Relaxed structures: PtPdSi2

The amount of Ga in PtPdSi2 was varied, by putting it in place of one Si atom (site 2 of 2) in cells of 32, 16 and 8 atoms. In each cell the atoms and the lattice relaxed.

Ga substituting for Si (site 2 of 2) in PtPdSi2 (Pmn21), 6.25% Ga, relaxed in PBEsol (VASP):
32
Lattice="0 5.5492 5.989 0 -5.548 5.9879 7.1067 -5.5486 -0.0005" pbc="T T T"
Si 3.568 -3.151 0.48
Pt 1.77 -1.406 1.143
Pd 5.257 -4.209 1.881
Si 0 -0.394 2.5
Si 1.759 -2.398 3.489
Si 5.322 -2.399 3.463
Pt 0 1.414 4.129
Pt 3.532 -4.149 4.155
Pd 3.55 -6.917 4.842
Pd 3.557 -1.369 4.843
Pd 0 -1.335 4.813
Pd 0 4.168 4.829
Si 1.757 -5.134 5.513
Si 5.328 -5.133 5.496
Si 1.778 0.415 5.496
Si 5.35 0.414 5.513
Ga 0 -3.162 6.509
Si 3.539 -3.151 6.469
Si 0 2.396 6.469
Pt 5.295 -6.917 7.142
Pt 1.811 -1.368 7.142
Pt 5.336 -1.405 7.131
Pd 5.32 -4.164 7.825
Pd 1.787 1.384 7.826
Pd 1.849 -4.209 7.87
Si 3.547 -5.967 8.516
Si 0 -0.421 8.469
Si 3.56 -0.418 8.516
Si 1.784 -2.399 9.452
Si 5.348 -2.398 9.477
Pt 3.574 -4.148 10.144
Pt 0 1.366 10.082

Ga substituting for Si (site 2 of 2) in PtPdSi2 (Pmn21), 12.5% Ga, relaxed in PBEsol (VASP):
16
Lattice="-3.5274 5.5705 0.0023 -3.5274 -5.5705 -0.0023 3.5274 0.0025 6.0245" pbc="T T T"
Ga -3.527 -3.168 0.515
Si -3.527 2.413 0.465
Pt -5.338 -1.381 1.162
Pt -1.717 -1.381 1.162
Pd -1.681 -4.212 1.877
Pd -1.847 1.358 1.879
Si -3.527 -0.45 2.521
Si 0 -0.368 2.538
Si -1.732 -2.417 3.486
Si -1.795 3.153 3.489
Pt 0 1.426 4.15
Pt -3.527 1.365 4.161
Pd 0 -1.334 4.845
Pd 0 4.181 4.849
Si -1.761 0.418 5.549
Si 1.761 0.418 5.549

Ga substituting for Si (site 2 of 2) in PtPdSi2 (Pmn21), 25% Ga, relaxed in PBEsol (VASP):
8
Lattice="3.5133 0 0 0 5.5887 0.0089 0 0.0097 6.068" pbc="T T T"
Ga 0 2.419 0.498
Pt 1.757 4.228 1.192
Pd 1.757 1.345 1.925
Si 0 5.191 2.553
Si 1.757 3.153 3.506
Pt 0 1.396 4.179
Pd 0 4.236 4.857
Si 1.757 0.426 5.597
